Relaxed structures: NiCu

In NiCu at 2 GPa, every Ni atom was replaced by Co or Rh. Each began in the structure of NiCu, and the atoms and the lattice relaxed at 2 GPa within its symmetry.

CoCu (P3m1), at 2 GPa, spin-polarized, relaxed in PBEsol (VASP):
{"group": "P3m1", "cell": {"a": 2.467, "c": 8.154}, "sites": [["Co", "1a", 0, 0, 0.5087], ["Co", "1c", "2/3", "1/3", 0.7421], ["Cu", "1a", 0, 0, 0.9965], ["Cu", "1b", "1/3", "2/3", 0.2528]]}

RhCu (P3m1), at 2 GPa, relaxed in PBEsol (VASP):
{"group": "P3m1", "cell": {"a": 2.626, "c": 8.405}, "sites": [["Cu", "1a", 0, 0, 0.0068], ["Cu", "1b", "1/3", "2/3", 0.2432], ["Rh", "1a", 0, 0, 0.4962], ["Rh", "1c", "2/3", "1/3", 0.7538]]}
